Relaxed structures: Mg3Cd3Se5Te

In Mg3Cd3Se5Te, every Cd atom was replaced by Zn, Hg or Pb. Each began in the structure of Mg3Cd3Se5Te, and the atoms and the lattice relaxed within its symmetry.

Mg3Cd3Se5Te (P3m1), relaxed in PBEsol (VASP):
{"group": "P3m1", "cell": {"a": 4.317, "c": 20.926}, "sites": [["Cd", "1b", "1/3", "2/3", 0.9886], ["Cd", "1c", "2/3", "1/3", 0.1782], ["Cd", "1c", "2/3", "1/3", 0.5038], ["Mg", "1b", "1/3", "2/3", 0.3386], ["Mg", "1b", "1/3", "2/3", 0.6652], ["Mg", "1c", "2/3", "1/3", 0.8235], ["Se", "1b", "1/3", "2/3", 0.462], ["Se", "1b", "1/3", "2/3", 0.7881], ["Se", "1c", "2/3", "1/3", 0.3039], ["Se", "1c", "2/3", "1/3", 0.6302], ["Se", "1c", "2/3", "1/3", 0.9468], ["Te", "1b", "1/3", "2/3", 0.1229]]}

Mg3Zn3Se5Te (P3m1), relaxed in r2SCAN (VASP):
{"group": "P3m1", "cell": {"a": 4.159, "c": 20.377}, "sites": [["Mg", "1b", "1/3", "2/3", 0.3362], ["Mg", "1b", "1/3", "2/3", 0.6629], ["Mg", "1c", "2/3", "1/3", 0.8317], ["Se", "1b", "1/3", "2/3", 0.4631], ["Se", "1b", "1/3", "2/3", 0.7892], ["Se", "1c", "2/3", "1/3", 0.2942], ["Se", "1c", "2/3", "1/3", 0.6212], ["Se", "1c", "2/3", "1/3", 0.9584], ["Te", "1b", "1/3", "2/3", 0.1254], ["Zn", "1b", "1/3", "2/3", 0.9953], ["Zn", "1c", "2/3", "1/3", 0.1736], ["Zn", "1c", "2/3", "1/3", 0.5006]]}

Mg3Hg3Se5Te (P3m1), relaxed in r2SCAN (VASP):
{"group": "P3m1", "cell": {"a": 4.348, "c": 21.164}, "sites": [["Hg", "1b", "1/3", "2/3", 0.988], ["Hg", "1c", "2/3", "1/3", 0.1793], ["Hg", "1c", "2/3", "1/3", 0.5051], ["Mg", "1b", "1/3", "2/3", 0.339], ["Mg", "1b", "1/3", "2/3", 0.6657], ["Mg", "1c", "2/3", "1/3", 0.8218], ["Se", "1b", "1/3", "2/3", 0.4611], ["Se", "1b", "1/3", "2/3", 0.7876], ["Se", "1c", "2/3", "1/3", 0.3053], ["Se", "1c", "2/3", "1/3", 0.6321], ["Se", "1c", "2/3", "1/3", 0.9444], ["Te", "1b", "1/3", "2/3", 0.1223]]}

Mg3Hg3Se5Te (P3m1), relaxed in PBEsol (VASP):
{"group": "P3m1", "cell": {"a": 4.339, "c": 20.974}, "sites": [["Hg", "1b", "1/3", "2/3", 0.988], ["Hg", "1c", "2/3", "1/3", 0.1786], ["Hg", "1c", "2/3", "1/3", 0.5044], ["Mg", "1b", "1/3", "2/3", 0.3385], ["Mg", "1b", "1/3", "2/3", 0.6652], ["Mg", "1c", "2/3", "1/3", 0.822], ["Se", "1b", "1/3", "2/3", 0.4618], ["Se", "1b", "1/3", "2/3", 0.7881], ["Se", "1c", "2/3", "1/3", 0.3048], ["Se", "1c", "2/3", "1/3", 0.6317], ["Se", "1c", "2/3", "1/3", 0.9459], ["Te", "1b", "1/3", "2/3", 0.1227]]}

Mg3Pb3Se5Te (P3m1), unstable to distortion according to a learned potential, relaxed in r2SCAN (VASP):
{"group": "P3m1", "cell": {"a": 4.317, "c": 24.447}, "sites": [["Mg", "1b", "1/3", "2/3", 0.3476], ["Mg", "1b", "1/3", "2/3", 0.6775], ["Mg", "1c", "2/3", "1/3", 0.8085], ["Pb", "1b", "1/3", "2/3", 0.9757], ["Pb", "1c", "2/3", "1/3", 0.1858], ["Pb", "1c", "2/3", "1/3", 0.5147], ["Se", "1b", "1/3", "2/3", 0.4563], ["Se", "1b", "1/3", "2/3", 0.7849], ["Se", "1c", "2/3", "1/3", 0.3193], ["Se", "1c", "2/3", "1/3", 0.6489], ["Se", "1c", "2/3", "1/3", 0.918], ["Te", "1b", "1/3", "2/3", 0.1147]]}

Mg3Pb3Se5Te (P3m1), unstable to distortion according to a learned potential, relaxed in PBEsol (VASP):
{"group": "P3m1", "cell": {"a": 4.314, "c": 24.06}, "sites": [["Mg", "1b", "1/3", "2/3", 0.3468], ["Mg", "1b", "1/3", "2/3", 0.6769], ["Mg", "1c", "2/3", "1/3", 0.8093], ["Pb", "1b", "1/3", "2/3", 0.9775], ["Pb", "1c", "2/3", "1/3", 0.1857], ["Pb", "1c", "2/3", "1/3", 0.5149], ["Se", "1b", "1/3", "2/3", 0.4565], ["Se", "1b", "1/3", "2/3", 0.7853], ["Se", "1c", "2/3", "1/3", 0.3174], ["Se", "1c", "2/3", "1/3", 0.6473], ["Se", "1c", "2/3", "1/3", 0.9199], ["Te", "1b", "1/3", "2/3", 0.1142]]}

Mg3Pb3Se5Te (P3m1), held on the lattice of Mg3Cd3Se5Te, relaxed in r2SCAN (VASP):
{"group": "P3m1", "cell": {"a": 4.33, "c": 21.093}, "sites": [["Mg", "1b", "1/3", "2/3", 0.3415], ["Mg", "1b", "1/3", "2/3", 0.6755], ["Mg", "1c", "2/3", "1/3", 0.7931], ["Pb", "1b", "1/3", "2/3", 0.9707], ["Pb", "1c", "2/3", "1/3", 0.1891], ["Pb", "1c", "2/3", "1/3", 0.5159], ["Se", "1b", "1/3", "2/3", 0.4599], ["Se", "1b", "1/3", "2/3", 0.7922], ["Se", "1c", "2/3", "1/3", 0.3295], ["Se", "1c", "2/3", "1/3", 0.6563], ["Se", "1c", "2/3", "1/3", 0.9147], ["Te", "1b", "1/3", "2/3", 0.1134]]}

Mg3Pb3Se5Te (P3m1), held on the lattice of Mg3Cd3Se5Te, relaxed in PBEsol (VASP):
{"group": "P3m1", "cell": {"a": 4.317, "c": 20.926}, "sites": [["Mg", "1b", "1/3", "2/3", 0.3382], ["Mg", "1b", "1/3", "2/3", 0.6762], ["Mg", "1c", "2/3", "1/3", 0.7913], ["Pb", "1b", "1/3", "2/3", 0.9715], ["Pb", "1c", "2/3", "1/3", 0.1903], ["Pb", "1c", "2/3", "1/3", 0.5149], ["Se", "1b", "1/3", "2/3", 0.4585], ["Se", "1b", "1/3", "2/3", 0.7946], ["Se", "1c", "2/3", "1/3", 0.3311], ["Se", "1c", "2/3", "1/3", 0.6558], ["Se", "1c", "2/3", "1/3", 0.9151], ["Te", "1b", "1/3", "2/3", 0.1141]]}
